Relaxed structures: MgY2Cu2

The amount of Lu in MgY2Cu2 was varied, by putting it in place of one Y atom in cells of 40, 20 and 10 atoms. In each cell the atoms and the lattice relaxed.

MgY2Cu2 (P4/mbm), relaxed in LDA (VASP):
{"group": "P4/mbm", "cell": {"a": 7.503, "c": 3.566}, "sites": [["Cu", "4h", 0.122, 0.378, 0.5], ["Mg", "2b", 0, 0, 0.5], ["Y", "4g", 0.17, 0.67, 0]]}

MgY2Cu2 (P4/mbm), relaxed in MS-B86bl (VASP):
{"group": "P4/mbm", "cell": {"a": 7.675, "c": 3.701}, "sites": [["Cu", "4h", 0.121, 0.379, 0.5], ["Mg", "2b", 0, 0, 0.5], ["Y", "4g", 0.1705, 0.6705, 0]]}

MgY2Cu2 (P4/mbm), relaxed in r2SCAN+D3(BJ) (our DFT code):
{"group": "P4/mbm", "cell": {"a": 7.622, "c": 3.629}, "sites": [["Cu", "4h", 0.1214, 0.3786, 0.5], ["Mg", "2b", 0, 0, 0.5], ["Y", "4g", 0.1709, 0.6709, 0]]}

MgY2Cu2 (P4/mbm), relaxed in HSE06 (our DFT code):
{"group": "P4/mbm", "cell": {"a": 7.74, "c": 3.678}, "sites": [["Cu", "4h", 0.1217, 0.3783, 0.5], ["Mg", "2b", 0, 0, 0.5], ["Y", "4g", 0.1704, 0.6704, 0]]}

MgY2Cu2 (P4/mbm), relaxed in HISS (our DFT code):
{"group": "P4/mbm", "cell": {"a": 7.762, "c": 3.683}, "sites": [["Cu", "4h", 0.1212, 0.3788, 0.5], ["Mg", "2b", 0, 0, 0.5], ["Y", "4g", 0.1707, 0.6707, 0]]}

Lu substituting for Y in MgY2Cu2 (P4/mbm), 6.25% Lu, relaxed in r2SCAN (our DFT code):
{"group": "Imm2", "cell": {"a": 10.773, "b": 14.782, "c": 10.786}, "sites": [["Cu", "4d", 0, 0.1249, 0.1214], ["Cu", "4d", 0, 0.1251, 0.8787], ["Cu", "4d", 0, 0.3749, 0.8791], ["Cu", "4d", 0, 0.3772, 0.1236], ["Cu", "8e", 0.1204, 0.3767, 0.4976], ["Cu", "8e", 0.1212, 0.1248, 0.4999], ["Lu", "2b", 0, 0.5, 0.33], ["Mg", "8e", 0.2488, 0.3759, 0.2506], ["Mg", "8e", 0.2498, 0.375, 0.7502], ["Y", "2a", 0, 0, 0.3289], ["Y", "2a", 0, 0, 0.6709], ["Y", "2b", 0, 0.5, 0.6702], ["Y", "4c", 0.1706, 0.5, 0.0005], ["Y", "4c", 0.1712, 0, 0], ["Y", "4d", 0, 0.2501, 0.6705], ["Y", "4d", 0, 0.2505, 0.3288], ["Y", "8e", 0.1709, 0.25, 0.0004]]}

Lu substituting for Y in MgY2Cu2 (P4/mbm), 6.25% Lu, relaxed in PBEsol (our DFT code):
{"group": "Imm2", "cell": {"a": 10.664, "b": 14.601, "c": 10.665}, "sites": [["Cu", "4d", 0, 0.125, 0.1221], ["Cu", "4d", 0, 0.1252, 0.878], ["Cu", "4d", 0, 0.3749, 0.8784], ["Cu", "4d", 0, 0.377, 0.1239], ["Cu", "8e", 0.1214, 0.3765, 0.4979], ["Cu", "8e", 0.1219, 0.1249, 0.5], ["Lu", "2b", 0, 0.5, 0.3307], ["Mg", "8e", 0.2491, 0.3757, 0.2505], ["Mg", "8e", 0.2499, 0.375, 0.7501], ["Y", "2a", 0, 0, 0.3296], ["Y", "2a", 0, 0, 0.6702], ["Y", "2b", 0, 0.5, 0.6695], ["Y", "4c", 0.17, 0.5, 0.0004], ["Y", "4c", 0.1703, 0, 0], ["Y", "4d", 0, 0.2502, 0.6697], ["Y", "4d", 0, 0.2506, 0.3296], ["Y", "8e", 0.1703, 0.25, 0.0005]]}

Lu substituting for Y in MgY2Cu2 (P4/mbm), 6.25% Lu, relaxed in r2SCAN+D3(BJ) (our DFT code):
{"group": "Imm2", "cell": {"a": 10.712, "b": 14.625, "c": 10.724}, "sites": [["Cu", "4d", 0, 0.125, 0.1218], ["Cu", "4d", 0, 0.1251, 0.8782], ["Cu", "4d", 0, 0.3749, 0.8786], ["Cu", "4d", 0, 0.3772, 0.124], ["Cu", "8e", 0.1209, 0.3767, 0.4976], ["Cu", "8e", 0.1216, 0.1248, 0.5], ["Lu", "2b", 0, 0.5, 0.33], ["Mg", "8e", 0.2488, 0.3759, 0.2506], ["Mg", "8e", 0.2498, 0.375, 0.7502], ["Y", "2a", 0, 0, 0.3288], ["Y", "2a", 0, 0, 0.6709], ["Y", "2b", 0, 0.5, 0.6703], ["Y", "4c", 0.1706, 0.5, 0.0004], ["Y", "4c", 0.1712, 0, 0], ["Y", "4d", 0, 0.2501, 0.6705], ["Y", "4d", 0, 0.2506, 0.3288], ["Y", "8e", 0.171, 0.25, 0.0004]]}

Lu substituting for Y in MgY2Cu2 (P4/mbm), 12.5% Lu, relaxed in r2SCAN (our DFT code):
{"group": "Amm2", "cell": {"a": 7.302, "b": 10.805, "c": 10.83}, "sites": [["Cu", "4c", 0.2458, 0, 0.8764], ["Cu", "4c", 0.2506, 0, 0.1209], ["Cu", "8f", 0.2459, 0.1202, 0.5026], ["Lu", "2a", 0, 0, 0.6707], ["Mg", "8f", 0.2481, 0.249, 0.7491], ["Y", "2a", 0, 0, 0.3298], ["Y", "2b", 0.5, 0, 0.3303], ["Y", "2b", 0.5, 0, 0.6716], ["Y", "4d", 0, 0.1706, 0.9993], ["Y", "4e", 0.5, 0.1712, 0.9989]]}

Lu substituting for Y in MgY2Cu2 (P4/mbm), 12.5% Lu, relaxed in PBEsol (our DFT code):
{"group": "Amm2", "cell": {"a": 7.22, "b": 10.7, "c": 10.703}, "sites": [["Cu", "4c", 0.246, 0, 0.8762], ["Cu", "4c", 0.2507, 0, 0.1215], ["Cu", "8f", 0.2466, 0.1211, 0.5022], ["Lu", "2a", 0, 0, 0.6698], ["Mg", "8f", 0.2485, 0.2493, 0.7493], ["Y", "2a", 0, 0, 0.3305], ["Y", "2b", 0.5, 0, 0.3309], ["Y", "2b", 0.5, 0, 0.6709], ["Y", "4d", 0, 0.1701, 0.9995], ["Y", "4e", 0.5, 0.1705, 0.9989]]}

Lu substituting for Y in MgY2Cu2 (P4/mbm), 12.5% Lu, relaxed in r2SCAN+D3(BJ) (our DFT code):
{"group": "Amm2", "cell": {"a": 7.234, "b": 10.739, "c": 10.762}, "sites": [["Cu", "4c", 0.2459, 0, 0.876], ["Cu", "4c", 0.2507, 0, 0.1213], ["Cu", "8f", 0.246, 0.1208, 0.5025], ["Lu", "2a", 0, 0, 0.6706], ["Mg", "8f", 0.2481, 0.249, 0.7491], ["Y", "2a", 0, 0, 0.3298], ["Y", "2b", 0.5, 0, 0.3303], ["Y", "2b", 0.5, 0, 0.6714], ["Y", "4d", 0, 0.1706, 0.9994], ["Y", "4e", 0.5, 0.1712, 0.9989]]}

Lu substituting for Y in MgY2Cu2 (P4/mbm), 25% Lu, relaxed in r2SCAN (our DFT code):
10
Lattice="0 0 3.6374 7.6301 0.0161 0 0.0161 7.6301 0" pbc="T T T"
Y 2.501 1.294 0
Y 6.347 2.54 0
Lu 1.317 5.124 0
Y 5.117 6.325 0
Cu 4.74 0.933 1.819
Cu 0.958 2.943 1.819
Mg 3.793 3.824 1.819
Cu 6.766 4.781 1.819
Cu 2.866 6.673 1.819
Mg 0.017 7.6 1.819

Lu substituting for Y in MgY2Cu2 (P4/mbm), 25% Lu, relaxed in PBEsol (our DFT code):
10
Lattice="0 0 3.5984 7.5504 0.003 0 0.003 7.5504 0" pbc="T T T"
Y 2.478 1.274 0
Y 6.281 2.507 0
Lu 1.289 5.063 0
Y 5.051 6.255 0
Cu 4.693 0.919 1.799
Cu 0.945 2.898 1.799
Mg 3.755 3.776 1.799
Cu 6.674 4.721 1.799
Cu 2.826 6.6 1.799
Mg 0.003 7.528 1.799

Lu substituting for Y in MgY2Cu2 (P4/mbm), 25% Lu, relaxed in LDA (VASP):
10
Lattice="0 0 3.5437 7.4687 -0.0001 0 -0.0001 7.4687 0" pbc="T T T"
Y 2.451 1.257 0
Y 6.214 2.479 0
Lu 1.272 5.007 0
Y 4.992 6.185 0
Cu 4.644 0.909 1.772
Cu 0.936 2.864 1.772
Mg 3.711 3.733 1.772
Cu 6.599 4.67 1.772
Cu 2.791 6.525 1.772
Mg 7.468 7.446 1.772

Lu substituting for Y in MgY2Cu2 (P4/mbm), 25% Lu, relaxed in MS-B86bl (VASP):
10
Lattice="0 0 3.6724 7.6329 0.0062 0 0.0062 7.6329 0" pbc="T T T"
Y 2.492 1.282 0
Y 6.352 2.538 0
Lu 1.327 5.141 0
Y 5.102 6.312 0
Cu 4.736 0.923 1.836
Cu 0.963 2.96 1.836
Mg 3.786 3.807 1.836
Cu 6.779 4.783 1.836
Cu 2.851 6.665 1.836
Mg 7.626 7.605 1.836

Lu substituting for Y in MgY2Cu2 (P4/mbm), 25% Lu, relaxed in r2SCAN+D3(BJ) (our DFT code):
10
Lattice="0 0 3.6036 7.5827 0.0168 0 0.0168 7.5827 0" pbc="T T T"
Y 2.486 1.287 0
Y 6.308 2.525 0
Lu 1.309 5.092 0
Y 5.087 6.286 0
Cu 4.714 0.931 1.802
Cu 0.955 2.92 1.802
Mg 3.772 3.801 1.802
Cu 6.719 4.755 1.802
Cu 2.847 6.63 1.802
Mg 0.018 7.555 1.802

Lu substituting for Y in MgY2Cu2 (P4/mbm), 25% Lu, relaxed in HSE06 (our DFT code):
10
Lattice="0 0 3.659 7.7111 0.05 0 0.05 7.7111 0" pbc="T T T"
Y 2.538 1.315 0
Y 6.43 2.599 0
Lu 1.352 5.183 0
Y 5.195 6.418 0
Cu 4.801 0.971 1.829
Cu 0.981 2.961 1.829
Mg 3.86 3.876 1.829
Cu 6.841 4.861 1.829
Cu 2.931 6.762 1.829
Mg 7.757 7.741 1.829

Lu substituting for Y in MgY2Cu2 (P4/mbm), 25% Lu, relaxed in HISS (our DFT code):
10
Lattice="0 0 3.6593 7.733 0.0545 0 0.0545 7.733 0" pbc="T T T"
Y 2.545 1.321 0
Y 6.448 2.608 0
Lu 1.36 5.2 0
Y 5.215 6.439 0
Cu 4.812 0.972 1.83
Cu 0.983 2.976 1.83
Mg 3.871 3.89 1.83
Cu 6.87 4.877 1.83
Cu 2.944 6.784 1.83
Mg 7.784 7.765 1.83
